Relaxed structures: CsKPdCl4

Biaxial strain was applied to CsKPdCl4 in the (001) plane. Positive strain is tensile. Indices refer to the conventional cell of the ordered crystal (Pmmm). The atoms and the rest of the lattice relaxed, so that the only stress is the imposed one.

CsKPdCl4 (Pmmm), relaxed in PBEsol (our DFT code):
{"group": "Pmmm", "cell": {"a": 4.301, "b": 6.956, "c": 7.555}, "sites": [["Cl", "4v", 0.5, 0.2359, 0.2876], ["Cs", "1a", 0, 0, 0], ["K", "1g", 0, 0.5, 0.5], ["Pd", "1d", 0.5, 0, 0.5]]}

CsKPdCl4 (Pmmm), relaxed in BEEF-vdW (VASP):
{"group": "Pmmm", "cell": {"a": 4.453, "b": 7.172, "c": 7.812}, "sites": [["Cl", "4v", 0.5, 0.2354, 0.289], ["Cs", "1a", 0, 0, 0], ["K", "1g", 0, 0.5, 0.5], ["Pd", "1d", 0.5, 0, 0.5]]}

CsKPdCl4 (Pmmm), relaxed in LDA (SIESTA):
{"group": "Pmmm", "cell": {"a": 4.156, "b": 6.736, "c": 7.32}, "sites": [["Cl", "4v", 0.5, 0.244, 0.2823], ["Cs", "1a", 0, 0, 0], ["K", "1g", 0, 0.5, 0.5], ["Pd", "1d", 0.5, 0, 0.5]]}

CsKPdCl4 (Pmmm), -3% biaxial strain in the (001) plane, relaxed in r2SCAN (our DFT code):
{"group": "Pmmm", "cell": {"a": 4.172, "b": 6.831, "c": 7.869}, "sites": [["Cl", "4v", 0.5, 0.2395, 0.2915], ["Cs", "1a", 0, 0, 0], ["K", "1g", 0, 0.5, 0.5], ["Pd", "1d", 0.5, 0, 0.5]]}

CsKPdCl4 (Pmmm), -3% biaxial strain in the (001) plane, relaxed in PBEsol (our DFT code):
{"group": "Pmmm", "cell": {"a": 4.172, "b": 6.748, "c": 7.702}, "sites": [["Cl", "4v", 0.5, 0.2398, 0.2892], ["Cs", "1a", 0, 0, 0], ["K", "1g", 0, 0.5, 0.5], ["Pd", "1d", 0.5, 0, 0.5]]}

CsKPdCl4 (Pmmm), -3% biaxial strain in the (001) plane, relaxed in BEEF-vdW (VASP):
{"group": "Pmmm", "cell": {"a": 4.319, "b": 6.958, "c": 7.952}, "sites": [["Cl", "4v", 0.5, 0.239, 0.2904], ["Cs", "1a", 0, 0, 0], ["K", "1g", 0, 0.5, 0.5], ["Pd", "1d", 0.5, 0, 0.5]]}

CsKPdCl4 (Pmmm), -3% biaxial strain in the (001) plane, relaxed in LDA (SIESTA):
{"group": "Pmmm", "cell": {"a": 4.031, "b": 6.533, "c": 7.518}, "sites": [["Cl", "4v", 0.5, 0.2466, 0.2844], ["Cs", "1a", 0, 0, 0], ["K", "1g", 0, 0.5, 0.5], ["Pd", "1d", 0.5, 0, 0.5]]}

CsKPdCl4 (Pmmm), -1.5% biaxial strain in the (001) plane, relaxed in r2SCAN (our DFT code):
{"group": "Pmmm", "cell": {"a": 4.237, "b": 6.937, "c": 7.793}, "sites": [["Cl", "4v", 0.5, 0.2377, 0.2908], ["Cs", "1a", 0, 0, 0], ["K", "1g", 0, 0.5, 0.5], ["Pd", "1d", 0.5, 0, 0.5]]}

CsKPdCl4 (Pmmm), -1.5% biaxial strain in the (001) plane, relaxed in PBEsol (our DFT code):
{"group": "Pmmm", "cell": {"a": 4.237, "b": 6.852, "c": 7.626}, "sites": [["Cl", "4v", 0.5, 0.238, 0.2885], ["Cs", "1a", 0, 0, 0], ["K", "1g", 0, 0.5, 0.5], ["Pd", "1d", 0.5, 0, 0.5]]}

CsKPdCl4 (Pmmm), -1.5% biaxial strain in the (001) plane, relaxed in BEEF-vdW (VASP):
{"group": "Pmmm", "cell": {"a": 4.386, "b": 7.065, "c": 7.88}, "sites": [["Cl", "4v", 0.5, 0.2372, 0.2898], ["Cs", "1a", 0, 0, 0], ["K", "1g", 0, 0.5, 0.5], ["Pd", "1d", 0.5, 0, 0.5]]}

CsKPdCl4 (Pmmm), -1.5% biaxial strain in the (001) plane, relaxed in LDA (SIESTA):
{"group": "Pmmm", "cell": {"a": 4.094, "b": 6.634, "c": 7.414}, "sites": [["Cl", "4v", 0.5, 0.2455, 0.2834], ["Cs", "1a", 0, 0, 0], ["K", "1g", 0, 0.5, 0.5], ["Pd", "1d", 0.5, 0, 0.5]]}

CsKPdCl4 (Pmmm), +1.5% biaxial strain in the (001) plane, relaxed in r2SCAN (our DFT code):
{"group": "Pmmm", "cell": {"a": 4.366, "b": 7.148, "c": 7.654}, "sites": [["Cl", "4v", 0.5, 0.2335, 0.289], ["Cs", "1a", 0, 0, 0], ["K", "1g", 0, 0.5, 0.5], ["Pd", "1d", 0.5, 0, 0.5]]}

CsKPdCl4 (Pmmm), +1.5% biaxial strain in the (001) plane, relaxed in PBEsol (our DFT code):
{"group": "Pmmm", "cell": {"a": 4.366, "b": 7.061, "c": 7.488}, "sites": [["Cl", "4v", 0.5, 0.2337, 0.2867], ["Cs", "1a", 0, 0, 0], ["K", "1g", 0, 0.5, 0.5], ["Pd", "1d", 0.5, 0, 0.5]]}

CsKPdCl4 (Pmmm), +1.5% biaxial strain in the (001) plane, relaxed in BEEF-vdW (VASP):
{"group": "Pmmm", "cell": {"a": 4.519, "b": 7.28, "c": 7.748}, "sites": [["Cl", "4v", 0.5, 0.2333, 0.2882], ["Cs", "1a", 0, 0, 0], ["K", "1g", 0, 0.5, 0.5], ["Pd", "1d", 0.5, 0, 0.5]]}

CsKPdCl4 (Pmmm), +1.5% biaxial strain in the (001) plane, relaxed in LDA (SIESTA):
{"group": "Pmmm", "cell": {"a": 4.218, "b": 6.836, "c": 7.231}, "sites": [["Cl", "4v", 0.5, 0.2423, 0.281], ["Cs", "1a", 0, 0, 0], ["K", "1g", 0, 0.5, 0.5], ["Pd", "1d", 0.5, 0, 0.5]]}

CsKPdCl4 (Pmmm), +3% biaxial strain in the (001) plane, relaxed in r2SCAN (our DFT code):
{"group": "Pmmm", "cell": {"a": 4.43, "b": 7.254, "c": 7.59}, "sites": [["Cl", "4v", 0.5, 0.2312, 0.2879], ["Cs", "1a", 0, 0, 0], ["K", "1g", 0, 0.5, 0.5], ["Pd", "1d", 0.5, 0, 0.5]]}

CsKPdCl4 (Pmmm), +3% biaxial strain in the (001) plane, relaxed in PBEsol (our DFT code):
{"group": "Pmmm", "cell": {"a": 4.43, "b": 7.165, "c": 7.425}, "sites": [["Cl", "4v", 0.5, 0.2313, 0.2856], ["Cs", "1a", 0, 0, 0], ["K", "1g", 0, 0.5, 0.5], ["Pd", "1d", 0.5, 0, 0.5]]}

CsKPdCl4 (Pmmm), +3% biaxial strain in the (001) plane, relaxed in BEEF-vdW (VASP):
{"group": "Pmmm", "cell": {"a": 4.586, "b": 7.388, "c": 7.689}, "sites": [["Cl", "4v", 0.5, 0.2311, 0.2874], ["Cs", "1a", 0, 0, 0], ["K", "1g", 0, 0.5, 0.5], ["Pd", "1d", 0.5, 0, 0.5]]}

CsKPdCl4 (Pmmm), +3% biaxial strain in the (001) plane, relaxed in LDA (SIESTA):
{"group": "Pmmm", "cell": {"a": 4.281, "b": 6.937, "c": 7.147}, "sites": [["Cl", "4v", 0.5, 0.2403, 0.2797], ["Cs", "1a", 0, 0, 0], ["K", "1g", 0, 0.5, 0.5], ["Pd", "1d", 0.5, 0, 0.5]]}

CsKPdCl4 (Pmmm), +3% biaxial strain in the (001) plane, other dimensions held, relaxed in r2SCAN (our DFT code):
{"group": "Pmmm", "cell": {"a": 4.43, "b": 7.254, "c": 7.722}, "sites": [["Cl", "4v", 0.5, 0.2303, 0.2906], ["Cs", "1a", 0, 0, 0], ["K", "1g", 0, 0.5, 0.5], ["Pd", "1d", 0.5, 0, 0.5]]}

CsKPdCl4 (Pmmm), +3% biaxial strain in the (001) plane, other dimensions held, relaxed in PBEsol (our DFT code):
{"group": "Pmmm", "cell": {"a": 4.43, "b": 7.165, "c": 7.555}, "sites": [["Cl", "4v", 0.5, 0.2304, 0.2883], ["Cs", "1a", 0, 0, 0], ["K", "1g", 0, 0.5, 0.5], ["Pd", "1d", 0.5, 0, 0.5]]}

CsKPdCl4 (Pmmm), +3% biaxial strain in the (001) plane, other dimensions held, relaxed in BEEF-vdW (VASP):
{"group": "Pmmm", "cell": {"a": 4.586, "b": 7.388, "c": 7.812}, "sites": [["Cl", "4v", 0.5, 0.2304, 0.2898], ["Cs", "1a", 0, 0, 0], ["K", "1g", 0, 0.5, 0.5], ["Pd", "1d", 0.5, 0, 0.5]]}

CsKPdCl4 (Pmmm), +3% biaxial strain in the (001) plane, other dimensions held, relaxed in LDA (SIESTA):
{"group": "Pmmm", "cell": {"a": 4.281, "b": 6.937, "c": 7.321}, "sites": [["Cl", "4v", 0.5, 0.2387, 0.2832], ["Cs", "1a", 0, 0, 0], ["K", "1g", 0, 0.5, 0.5], ["Pd", "1d", 0.5, 0, 0.5]]}
